Relaxed structures: Ni2InSn

In Ni2InSn, one Ni atom in 12 (site 1 of 4) was replaced by Co, Cu or Ag. All runs used one cell of 24 atoms, in which the atoms and the lattice relaxed.

Ni2InSn (Pmm2), relaxed in HSE06:
{"group": "Pmm2", "cell": {"a": 4.332, "b": 5.196, "c": 9.017}, "sites": [["In", "1c", 0.5, 0, 0.1664], ["In", "1c", 0.5, 0, 0.8346], ["In", "1d", 0.5, 0.5, 0.3327], ["Ni", "1a", 0, 0, 0.9997], ["Ni", "1b", 0, 0.5, 0.5017], ["Ni", "2g", 0, 0.2503, 0.2506], ["Ni", "2g", 0, 0.2521, 0.7485], ["Sn", "1a", 0, 0, 0.4976], ["Sn", "1b", 0, 0.5, 0.0018], ["Sn", "1d", 0.5, 0.5, 0.6664]]}

Co substituting for Ni (site 1 of 4) in Ni2InSn (Pmm2), 1 in 12, relaxed in r2SCAN:
24
Lattice="4.3701 -5.1679 0 4.3701 5.1679 0 4.3701 0 9.0122" pbc="T T T"
Ni 4.37 0 0
In 2.178 0 1.472
In 6.563 0 1.472
Ni 4.37 -1.305 2.251
Ni 8.74 -1.29 2.281
Ni 4.37 1.305 2.251
Ni 8.74 1.29 2.281
Sn 6.555 -2.584 3.011
Sn 6.555 2.584 3.011
Ni 4.37 -2.583 4.497
Sn 4.37 0 4.512
Sn 8.74 0 4.542
Ni 4.37 2.583 4.497
In 6.555 -2.584 6.016
In 6.555 2.584 6.016
Ni 4.37 -1.285 6.742
Ni 4.37 1.285 6.742
Ni 8.74 -1.299 6.767
Ni 8.74 1.299 6.767
In 6.55 0 7.522
In 10.93 0 7.522
Sn 8.74 -2.609 8.999
Co 4.37 0 9.011
Sn 8.74 2.609 8.999

Co substituting for Ni (site 1 of 4) in Ni2InSn (Pmm2), 1 in 12, relaxed in PBEsol:
24
Lattice="4.3429 -5.1468 0 4.3429 5.1468 0 4.3429 0 8.9784" pbc="T T T"
Ni 4.343 0 0
In 2.165 0 1.466
In 6.521 0 1.466
Ni 4.343 -1.298 2.242
Ni 4.343 1.298 2.242
Ni 8.686 -1.284 2.271
Ni 8.686 1.284 2.271
Sn 6.514 -2.573 3
Sn 6.514 2.573 3
Ni 4.343 -2.573 4.482
Sn 4.343 0 4.493
Sn 8.686 0 4.523
Ni 4.343 2.573 4.482
In 6.514 -2.573 5.994
In 6.514 2.573 5.994
Ni 4.343 -1.28 6.718
Ni 8.686 -1.294 6.742
Ni 4.343 1.28 6.718
Ni 8.686 1.294 6.742
In 6.51 0 7.494
In 10.862 0 7.494
Sn 8.686 -2.598 8.967
Co 4.343 0 8.976
Sn 8.686 2.598 8.967

Co substituting for Ni (site 1 of 4) in Ni2InSn (Pmm2), 1 in 12, relaxed in HSE06:
24
Lattice="4.3435 -5.1874 0 4.3435 5.1874 0 4.3435 0 8.99" pbc="T T T"
Co 0 0 0.002
Ni 4.344 0 0.003
In 2.166 0 1.475
In 6.521 0 1.475
Ni 4.344 -1.315 2.251
Ni 8.687 -1.3 2.267
Ni 4.344 1.315 2.251
Ni 8.687 1.3 2.267
Sn 6.515 -2.594 2.999
Sn 6.515 2.594 2.999
Ni 4.344 -2.595 4.479
Sn 4.344 0 4.505
Sn 8.687 0 4.529
Ni 4.344 2.595 4.479
In 6.515 -2.594 6
In 6.515 2.594 6
Ni 4.344 -1.291 6.732
Ni 8.687 -1.307 6.747
Ni 4.344 1.291 6.732
Ni 8.687 1.307 6.747
In 6.512 0 7.505
In 10.863 0 7.505
Sn 8.687 -2.619 8.975
Sn 8.687 2.619 8.975

Cu substituting for Ni (site 1 of 4) in Ni2InSn (Pmm2), 1 in 12, relaxed in r2SCAN:
24
Lattice="4.3816 -5.2256 0 4.3816 5.2256 0 4.3816 0 8.9553" pbc="T T T"
Cu 0 0 0
Ni 4.382 0 0.002
In 2.218 0 1.504
In 6.545 0 1.504
Ni 4.382 -3.902 2.21
Ni 4.382 3.902 2.21
Ni 4.382 -1.312 2.278
Ni 4.382 1.312 2.278
Sn 6.572 -2.613 2.988
Sn 6.572 2.613 2.988
Ni 4.382 -2.615 4.47
Sn 4.382 0 4.528
Sn 8.763 0 4.467
Ni 4.382 2.615 4.47
In 6.572 -2.613 5.993
In 6.572 2.613 5.993
Ni 8.763 -3.91 6.749
Ni 8.763 -1.304 6.685
Ni 8.763 1.304 6.685
Ni 8.763 3.91 6.749
In 6.598 0 7.429
In 10.928 0 7.429
Sn 8.763 -2.552 8.938
Sn 8.763 2.552 8.938

Cu substituting for Ni (site 1 of 4) in Ni2InSn (Pmm2), 1 in 12, relaxed in PBEsol:
24
Lattice="4.3572 -5.2027 0 4.3572 5.2027 0 4.3572 0 8.9154" pbc="T T T"
Cu 0 0 -0.001
Ni 4.357 0 0.001
In 2.204 0 1.496
In 6.51 0 1.496
Ni 4.357 -3.888 2.201
Ni 4.357 3.888 2.201
Ni 4.357 -1.305 2.265
Ni 4.357 1.305 2.265
Sn 6.536 -2.601 2.975
Sn 6.536 2.601 2.975
Sn 8.714 0 4.447
Ni 4.357 -2.603 4.452
Sn 4.357 0 4.504
Ni 4.357 2.603 4.452
In 6.536 -2.601 5.968
In 6.536 2.601 5.968
Ni 8.714 -3.893 6.718
Ni 8.714 -1.299 6.657
Ni 8.714 1.299 6.657
Ni 8.714 3.893 6.718
In 6.56 0 7.396
In 10.869 0 7.396
Sn 8.714 -2.544 8.9
Sn 8.714 2.544 8.9

Cu substituting for Ni (site 1 of 4) in Ni2InSn (Pmm2), 1 in 12, relaxed in HSE06:
24
Lattice="4.3541 -5.2394 0 4.3541 5.2394 0 4.3541 0 8.9664" pbc="T T T"
Cu 0 0 0.002
Ni 4.354 0 0.005
In 2.212 0 1.518
In 6.497 0 1.518
Ni 4.354 -3.91 2.208
Ni 4.354 3.91 2.208
Ni 4.354 -1.32 2.287
Ni 4.354 1.32 2.287
Sn 6.531 -2.62 2.989
Sn 6.531 2.62 2.989
Ni 4.354 -2.622 4.469
Sn 4.354 0 4.539
Sn 8.708 0 4.471
Ni 4.354 2.622 4.469
In 6.531 -2.62 5.996
In 6.531 2.62 5.996
Ni 8.708 -1.31 6.688
Ni 8.708 1.31 6.688
Ni 8.708 -3.921 6.764
Ni 8.708 3.921 6.764
In 6.565 0 7.434
In 10.851 0 7.434
Sn 8.708 -2.545 8.947
Sn 8.708 2.545 8.947

Ag substituting for Ni (site 1 of 4) in Ni2InSn (Pmm2), 1 in 12, relaxed in r2SCAN:
24
Lattice="4.3986 -5.2933 0 4.3986 5.2933 0 4.3986 0 8.9877" pbc="T T T"
Ni 4.399 0 0
Ag 8.797 0 0.003
In 2.26 0 1.573
In 6.537 0 1.573
Ni 4.399 -3.928 2.273
Ni 4.399 -1.334 2.301
Ni 4.399 1.334 2.301
Ni 4.399 3.928 2.273
Sn 6.598 -2.647 3.005
Sn 6.598 2.647 3.005
Ni 4.399 -2.647 4.488
Sn 4.399 0 4.54
Sn 8.797 0 4.486
Ni 4.399 2.647 4.488
In 6.598 -2.647 6.013
In 6.598 2.647 6.013
Ni 8.797 -3.935 6.722
Ni 8.797 -1.327 6.691
Ni 8.797 1.327 6.691
Ni 8.797 3.935 6.722
In 6.655 0 7.387
In 10.94 0 7.387
Sn 8.797 -2.518 8.967
Sn 8.797 2.518 8.967

Ag substituting for Ni (site 1 of 4) in Ni2InSn (Pmm2), 1 in 12, relaxed in PBEsol:
24
Lattice="4.3739 -5.2661 0 4.3739 5.2661 0 4.3739 0 8.9473" pbc="T T T"
Ag 8.748 0 0.002
In 2.244 0 1.564
In 6.504 0 1.564
Ni 4.374 -3.911 2.261
Ni 4.374 -1.326 2.286
Ni 4.374 1.326 2.286
Ni 4.374 3.911 2.261
Sn 6.561 -2.633 2.992
Sn 6.561 2.633 2.992
Ni 4.374 -2.633 4.47
Sn 4.374 0 4.515
Sn 8.748 0 4.466
Ni 4.374 2.633 4.47
In 6.561 -2.633 5.987
In 6.561 2.633 5.987
Ni 8.748 -3.917 6.692
Ni 8.748 -1.319 6.665
Ni 8.748 1.319 6.665
Ni 8.748 3.917 6.692
In 6.614 0 7.356
In 10.882 0 7.356
Sn 8.748 -2.512 8.929
Ni 8.748 0 8.946
Sn 8.748 2.512 8.929

Ag substituting for Ni (site 1 of 4) in Ni2InSn (Pmm2), 1 in 12, relaxed in HSE06:
24
Lattice="4.3727 -5.2942 0 4.3727 5.2942 0 4.3727 0 9.0104" pbc="T T T"
Ni 4.373 0 0.004
Ag 8.745 0 0.005
In 2.252 0 1.585
In 6.493 0 1.585
Ni 4.373 -3.932 2.276
Ni 4.373 -1.339 2.308
Ni 4.373 1.339 2.308
Ni 4.373 3.932 2.276
Sn 6.559 -2.647 3.013
Sn 6.559 2.647 3.013
Ni 4.373 -2.647 4.493
Sn 8.745 0 4.498
Ni 4.373 2.647 4.493
Sn 4.373 0 4.554
In 6.559 -2.647 6.019
In 6.559 2.647 6.019
Ni 8.745 -3.943 6.744
Ni 8.745 -1.329 6.707
Ni 8.745 1.329 6.707
Ni 8.745 3.943 6.744
In 6.623 0 7.409
In 10.868 0 7.409
Sn 8.745 -2.512 8.987
Sn 8.745 2.512 8.987
